MoSn3S5Se3 (Cm)

This crystal was derived from WSn3S5Se3 (Cm; itself made from SnS2 by substitution) by replacing W by Mo.

We optimised the atoms and lattice with plane-wave r2SCAN in VASP, keeping the symmetry. For comparison we relaxed it with PBEsol (VASP) and the machine-learned potential SevenNet-0.

Computing times, on virtual CPUs of a shared Intel Xeon server
Method | k-points | One run
r2SCAN (VASP) | 5×5×6 | not given
r2SCAN (GPAW) | 5×5×6 | 8.9 min on 8 CPUs
PBEsol (VASP) | 5×5×6 | not given
mBEEF (VASP) | 5×5×6 | not given
HSE06 (VASP) | 3×3×3 | not given
SevenNet-0 | n/a | under 1 s on 1 CPU
PBEsol+DMFT (w2dynamics) | 6×6×6 | not given
One run is the wall time to compute the 12-atom cell from scratch, at fixed geometry with those k-points, plus any analysis of its bands, orbitals and charges, which differs between methods. DMFT's k-points and times are for primitive cells, which can have fewer atoms, and one run covers its bands and all the iterations of its loop.

The formation energy's elemental references include the S8 molecule. The density of states is a broadened average over interpolated bands, and can be 20% or more from the value at the Fermi level itself.

Property | Method and value
Formation energy (eV/atom) | r2SCAN gives −0.428, PBEsol gives −0.373, SevenNet-0 gives −0.442
Volume per atom (Å³) | r2SCAN gives 24.66, PBEsol gives 23.93, SevenNet-0 gives 25.08
Bulk modulus (GPa) | SevenNet-0 gives 27
Density of states within 0.4 eV of E_F (states/eV per atom) | r2SCAN gives 0.45, PBEsol gives 0.47

It has no band gap in r2SCAN. Dynamical mean-field theory (PBEsol+DMFT in w2dynamics; U = 3.2 eV and J = 0.53 eV on Mo d; a static U of 3 eV on S p and 3 eV on Se p) describes the paramagnet at 600 K. Such results depend on U and J, and some true Mott insulators stay metals. The paramagnet is a metal whose quasiparticles are damped, so its mass enhancement is rough. It has a mass enhancement of 1.6 and unscreened d moments of up to 1.1 μB.

At 0 K, SevenNet-0 finds no imaginary vibration at the zone centre.

The crystal is monoclinic, Cm (No. 8), with a = 12.819 Å, b = 7.609 Å, c = 7.375 Å, β = 124.6°. Its sites are S 4b (0.1214, 0.280, 0.609), 4b (0.1293, 0.272, 0.151), 2a (0.8716, 0, 0.123); Se 2a (0.3863, 0, 0.112), 2a (0.3633, 0, 0.619), 2a (0.8737, 0, 0.627); Sn 4b (0.3705, 0.245, 0.355), 2a (0.6208, 0, 0.884); Mo 2a (0.6418, 0, 0.406).